Relaxed structures: Ga3PAs2

In Ga3PAs2, one Ga atom in 18 (next to 4 As) was replaced by Zn or In. All runs used one cell of 36 atoms, in which the atoms and the lattice relaxed.

Ga3PAs2 (P63mc), relaxed in PBEsol (VASP):
{"group": "P6_3mc", "cell": {"a": 3.934, "c": 19.482}, "sites": [["As", "2b", "1/3", "2/3", 0.123], ["As", "2b", "1/3", "2/3", 0.7926], ["Ga", "2b", "1/3", "2/3", 0.3367], ["Ga", "2b", "1/3", "2/3", 0.6668], ["Ga", "2b", "1/3", "2/3", 0.9968], ["P", "2b", "1/3", "2/3", 0.4582]]}

Zn substituting for Ga (next to 4 As) in Ga3PAs2 (P63mc), 1 in 18, relaxed in PBEsol (VASP):
{"group": "P31m", "cell": {"a": 6.792, "c": 19.542}, "sites": [["As", "1a", 0, 0, 0.2913], ["As", "1a", 0, 0, 0.6223], ["As", "2b", "1/3", "2/3", 0.2916], ["As", "2b", "1/3", "2/3", 0.6229], ["As", "3c", 0, 0.3297, 0.1225], ["As", "3c", 0, 0.3328, 0.7923], ["Ga", "1a", 0, 0, 0.4964], ["Ga", "1a", 0, 0, 0.838], ["Ga", "2b", "1/3", "2/3", 0.1659], ["Ga", "2b", "1/3", "2/3", 0.4971], ["Ga", "2b", "1/3", "2/3", 0.8371], ["Ga", "3c", 0, 0.331, 0.3371], ["Ga", "3c", 0, 0.3329, 0.6672], ["Ga", "3c", 0, 0.3349, 0.9976], ["P", "1a", 0, 0, 0.9586], ["P", "2b", "1/3", "2/3", 0.9576], ["P", "3c", 0, 0.3342, 0.4582], ["Zn", "1a", 0, 0, 0.1684]]}

In substituting for Ga (next to 4 As) in Ga3PAs2 (P63mc), 1 in 18, relaxed in PBEsol (VASP):
{"group": "P31m", "cell": {"a": 6.843, "c": 19.568}, "sites": [["As", "1a", 0, 0, 0.3775], ["As", "1a", 0, 0, 0.7002], ["As", "2b", "1/3", "2/3", 0.376], ["As", "2b", "1/3", "2/3", 0.7071], ["As", "3c", 0, 0.649, 0.8798], ["As", "3c", 0, 0.668, 0.2079], ["Ga", "1a", 0, 0, 0.1628], ["Ga", "1a", 0, 0, 0.5034], ["Ga", "2b", "1/3", "2/3", 0.1651], ["Ga", "2b", "1/3", "2/3", 0.5015], ["Ga", "2b", "1/3", "2/3", 0.8331], ["Ga", "3c", 0, 0.6633, 0.6614], ["Ga", "3c", 0, 0.6636, 0.0052], ["Ga", "3c", 0, 0.6679, 0.3332], ["In", "1a", 0, 0, 0.8328], ["P", "1a", 0, 0, 0.0413], ["P", "2b", "1/3", "2/3", 0.0443], ["P", "3c", 0, 0.6647, 0.5403]]}
